Relaxed structures: CdHg2SeTe2

Films of CdHg2SeTe2 with (100) faces were cut to different thicknesses. Each has the bulk's composition, and bare surfaces. Indices refer to the conventional cell of the ordered crystal (Imm2). On the tetragonal axes of the simpler crystal in which Se and Te aren't told apart, (100) is of the type {100}. The in-plane lattice was held at the bulk's, and all atoms relaxed.

The (100) surface of CdHg2SeTe2 (Imm2), 4.5 Å film, relaxed in r2SCAN:
12
Lattice="19.1776 0 0 0 4.5648 0 0 0 15.2605" pbc="T T F"
Te 8.225 0 6.127
Te 14.608 0 6.164
Se 1.831 0 6.453
Cd 9.415 2.282 7.189
Hg 2.88 2.282 7.35
Hg 15.779 2.282 7.279
Hg 12.469 0 7.911
Hg 6.19 0 7.981
Cd 19.003 0 8.071
Se 11.42 2.282 8.807
Te 5.019 2.282 9.097
Te 17.814 2.282 9.133

The (100) surface of CdHg2SeTe2 (Imm2), 4.5 Å film, relaxed in PBEsol:
12
Lattice="18.9971 0 0 0 4.5219 0 0 0 15.2605" pbc="T T F"
Te 8.149 0 6.137
Te 14.466 0 6.174
Se 1.811 0 6.443
Cd 9.332 2.261 7.193
Hg 2.849 2.261 7.343
Hg 15.635 2.261 7.273
Hg 12.348 0 7.918
Hg 6.137 0 7.988
Cd 18.831 0 8.068
Se 11.31 2.261 8.817
Te 4.967 2.261 9.087
Te 17.647 2.261 9.123

The (100) surface of CdHg2SeTe2 (Imm2), 6.8 Å film, relaxed in r2SCAN:
18
Lattice="19.1776 0 0 0 4.5648 0 0 0 17.521" pbc="T T F"
Te 8.126 0 6.237
Te 14.226 0 6.218
Se 1.612 0 6.447
Hg 2.825 2.282 7.02
Cd 9.501 2.282 6.994
Hg 15.624 2.282 6.951
Cd 0.319 0 8.761
Hg 6.837 0 8.761
Hg 13.031 0 8.761
Te 5.028 2.282 8.761
Se 11.422 2.282 8.761
Te 17.752 2.282 8.761
Hg 2.825 2.282 10.501
Cd 9.501 2.282 10.528
Hg 15.624 2.282 10.57
Se 1.612 0 11.075
Te 8.126 0 11.284
Te 14.226 0 11.303

The (100) surface of CdHg2SeTe2 (Imm2), 6.8 Å film, relaxed in PBEsol:
18
Lattice="18.9971 0 0 0 4.5219 0 0 0 17.521" pbc="T T F"
Te 14.102 0 6.242
Te 8.037 0 6.261
Se 1.592 0 6.453
Hg 2.794 2.261 7.036
Cd 9.401 2.261 7.024
Hg 15.492 2.261 6.973
Cd 0.325 0 8.761
Hg 6.751 0 8.761
Hg 12.899 0 8.761
Te 4.982 2.261 8.761
Se 11.327 2.261 8.761
Te 17.606 2.261 8.761
Hg 2.794 2.261 10.485
Cd 9.401 2.261 10.497
Hg 15.492 2.261 10.549
Se 1.592 0 11.068
Te 8.037 0 11.26
Te 14.102 0 11.279

The (100) surface of CdHg2SeTe2 (Imm2), 9.0 Å film, relaxed in r2SCAN:
24
Lattice="19.1776 0 0 0 4.5648 0 0 0 19.7816" pbc="T T F"
Te 8.405 0 6.18
Se 1.506 0 6.267
Te 14.22 0 6.293
Hg 2.651 2.282 6.938
Hg 15.571 2.282 7.167
Cd 9.568 2.282 7.275
Hg 6.551 0 8.246
Cd 0.139 0 8.514
Te 4.891 2.282 8.614
Hg 12.896 0 8.736
Te 17.682 2.282 8.945
Se 11.396 2.282 9.113
Se 1.807 0 10.668
Te 8.093 0 10.837
Hg 3.308 2.282 11.046
Te 14.48 0 11.167
Cd 9.727 2.282 11.267
Hg 16.14 2.282 11.535
Cd 19.157 0 12.507
Hg 5.983 0 12.614
Hg 12.24 0 12.844
Te 4.631 2.282 13.488
Se 11.095 2.282 13.515
Te 17.994 2.282 13.601

The (100) surface of CdHg2SeTe2 (Imm2), 9.0 Å film, relaxed in PBEsol:
24
Lattice="18.9971 0 0 0 4.5219 0 0 0 19.7816" pbc="T T F"
Te 8.302 0 6.211
Se 1.481 0 6.297
Te 14.09 0 6.324
Hg 2.627 2.261 6.964
Hg 15.431 2.261 7.184
Cd 9.465 2.261 7.29
Hg 6.501 0 8.306
Cd 0.149 0 8.544
Te 4.845 2.261 8.63
Hg 12.777 0 8.757
Te 17.522 2.261 8.957
Se 11.294 2.261 9.105
Se 1.795 0 10.677
Te 8.024 0 10.825
Hg 3.278 2.261 11.024
Te 14.344 0 11.152
Cd 9.647 2.261 11.237
Hg 16 2.261 11.476
Cd 18.964 0 12.492
Hg 5.932 0 12.597
Hg 12.126 0 12.818
Te 4.592 2.261 13.457
Se 10.98 2.261 13.484
Te 17.8 2.261 13.57

The (100) surface of CdHg2SeTe2 (Imm2), 11.3 Å film, relaxed in r2SCAN:
30
Lattice="19.1776 0 0 0 4.5648 0 0 0 22.0421" pbc="T T F"
Te 8.116 0 6.192
Te 14.246 0 6.156
Se 1.503 0 6.451
Hg 2.671 2.282 7.033
Hg 15.597 2.282 6.989
Cd 9.39 2.282 7.114
Hg 6.625 0 8.566
Hg 12.851 0 8.572
Te 4.899 2.282 8.709
Cd 0.242 0 8.78
Se 11.341 2.282 8.822
Te 17.721 2.282 8.77
Se 1.714 0 11.021
Te 8.143 0 11.021
Te 14.324 0 11.021
Hg 3.279 2.282 11.021
Cd 9.837 2.282 11.021
Hg 15.996 2.282 11.021
Se 11.341 2.282 13.22
Cd 0.242 0 13.262
Te 4.899 2.282 13.333
Te 17.721 2.282 13.272
Hg 6.625 0 13.476
Hg 12.851 0 13.47
Cd 9.39 2.282 14.928
Hg 2.671 2.282 15.009
Hg 15.597 2.282 15.053
Se 1.503 0 15.591
Te 8.116 0 15.85
Te 14.246 0 15.886

The (100) surface of CdHg2SeTe2 (Imm2), 11.3 Å film, relaxed in PBEsol:
30
Lattice="18.9971 0 0 0 4.5219 0 0 0 22.0421" pbc="T T F"
Te 8.03 0 6.236
Te 14.121 0 6.201
Se 1.488 0 6.479
Hg 15.465 2.261 7.025
Hg 2.653 2.261 7.069
Cd 9.294 2.261 7.159
Hg 6.552 0 8.596
Hg 12.723 0 8.597
Te 4.855 2.261 8.74
Cd 0.242 0 8.794
Se 11.239 2.261 8.846
Te 17.564 2.261 8.799
Se 1.698 0 11.021
Te 8.061 0 11.021
Te 14.19 0 11.021
Hg 3.226 2.261 11.021
Cd 9.735 2.261 11.021
Hg 15.843 2.261 11.021
Cd 0.242 0 13.248
Se 11.239 2.261 13.196
Te 17.564 2.261 13.243
Te 4.855 2.261 13.302
Hg 6.552 0 13.446
Hg 12.723 0 13.445
Cd 9.294 2.261 14.883
Hg 2.653 2.261 14.973
Hg 15.465 2.261 15.017
Se 1.488 0 15.563
Te 8.03 0 15.807
Te 14.121 0 15.841
